Relaxed structures: SiGe3

Biaxial strain was applied to SiGe3 in the (0001) plane. Positive strain is tensile. The atoms and the rest of the lattice relaxed, so that the only stress is the imposed one.

SiGe3 (P3m1), +1% biaxial strain in the (0001) plane, relaxed in PBEsol:
{"group": "P3m1", "cell": {"a": 3.987, "c": 19.48}, "sites": [["Ge", "1a", 0, 0, 0.1865], ["Ge", "1a", 0, 0, 0.5198], ["Ge", "1a", 0, 0, 0.6463], ["Ge", "1a", 0, 0, 0.9794], ["Ge", "1b", "1/3", "2/3", 0.0228], ["Ge", "1b", "1/3", "2/3", 0.3503], ["Ge", "1b", "1/3", "2/3", 0.4771], ["Ge", "1b", "1/3", "2/3", 0.6891], ["Ge", "1b", "1/3", "2/3", 0.8159], ["Si", "1a", 0, 0, 0.3107], ["Si", "1a", 0, 0, 0.8556], ["Si", "1b", "1/3", "2/3", 0.1466]]}

SiGe3 (P3m1), +2% biaxial strain in the (0001) plane, relaxed in PBEsol:
{"group": "P3m1", "cell": {"a": 4.026, "c": 19.42}, "sites": [["Ge", "1a", 0, 0, 0.1862], ["Ge", "1a", 0, 0, 0.5196], ["Ge", "1a", 0, 0, 0.6467], ["Ge", "1a", 0, 0, 0.9797], ["Ge", "1b", "1/3", "2/3", 0.0224], ["Ge", "1b", "1/3", "2/3", 0.35], ["Ge", "1b", "1/3", "2/3", 0.4774], ["Ge", "1b", "1/3", "2/3", 0.6888], ["Ge", "1b", "1/3", "2/3", 0.8162], ["Si", "1a", 0, 0, 0.3109], ["Si", "1a", 0, 0, 0.8553], ["Si", "1b", "1/3", "2/3", 0.1467]]}

SiGe3 (P3m1), +3% biaxial strain in the (0001) plane, relaxed in PBEsol:
{"group": "P3m1", "cell": {"a": 4.066, "c": 19.369}, "sites": [["Ge", "1a", 0, 0, 0.1859], ["Ge", "1a", 0, 0, 0.5193], ["Ge", "1a", 0, 0, 0.647], ["Ge", "1a", 0, 0, 0.98], ["Ge", "1b", "1/3", "2/3", 0.0221], ["Ge", "1b", "1/3", "2/3", 0.3497], ["Ge", "1b", "1/3", "2/3", 0.4777], ["Ge", "1b", "1/3", "2/3", 0.6886], ["Ge", "1b", "1/3", "2/3", 0.8165], ["Si", "1a", 0, 0, 0.3112], ["Si", "1a", 0, 0, 0.855], ["Si", "1b", "1/3", "2/3", 0.147]]}

SiGe3 (P3m1), +3% biaxial strain in the (0001) plane, other dimensions held, relaxed in PBEsol:
{"group": "P3m1", "cell": {"a": 4.066, "c": 19.547}, "sites": [["Ge", "1a", 0, 0, 0.1861], ["Ge", "1a", 0, 0, 0.5195], ["Ge", "1a", 0, 0, 0.6468], ["Ge", "1a", 0, 0, 0.9798], ["Ge", "1b", "1/3", "2/3", 0.0223], ["Ge", "1b", "1/3", "2/3", 0.3499], ["Ge", "1b", "1/3", "2/3", 0.4775], ["Ge", "1b", "1/3", "2/3", 0.6888], ["Ge", "1b", "1/3", "2/3", 0.8163], ["Si", "1a", 0, 0, 0.3109], ["Si", "1a", 0, 0, 0.8553], ["Si", "1b", "1/3", "2/3", 0.1467]]}
